Relaxed structures: NiSi

A uniaxial stress strained NiSi along [010]. Positive strain is tensile. The atoms and the rest of the lattice relaxed, so that the only stress is the imposed one.

NiSi (Pmmn), +0.5% uniaxial strain along [010], relaxed in PBEsol (VASP):
{"group": "Pmmn", "origin": 2, "cell": {"a": 2.951, "b": 3.28, "c": 4.676}, "sites": [["Ni", "2a", 0.25, 0.25, 0.3433], ["Si", "2a", 0.25, 0.25, 0.8423]]}

NiSi (Pmmn), +1% uniaxial strain along [010], relaxed in PBEsol (VASP):
{"group": "Pmmn", "origin": 2, "cell": {"a": 2.938, "b": 3.296, "c": 4.675}, "sites": [["Ni", "2a", 0.25, 0.25, 0.3432], ["Si", "2a", 0.25, 0.25, 0.8421]]}

NiSi (Pmmn), +1.5% uniaxial strain along [010], relaxed in PBEsol (VASP):
{"group": "Pmmn", "origin": 2, "cell": {"a": 2.924, "b": 3.313, "c": 4.675}, "sites": [["Ni", "2a", 0.25, 0.25, 0.3431], ["Si", "2a", 0.25, 0.25, 0.8419]]}

NiSi (Pmmn), +1.5% uniaxial strain along [010], other dimensions held, relaxed in PBEsol (VASP):
{"group": "Pmmn", "origin": 2, "cell": {"a": 2.963, "b": 3.313, "c": 4.677}, "sites": [["Ni", "2a", 0.25, 0.25, 0.3429], ["Si", "2a", 0.25, 0.25, 0.8418]]}
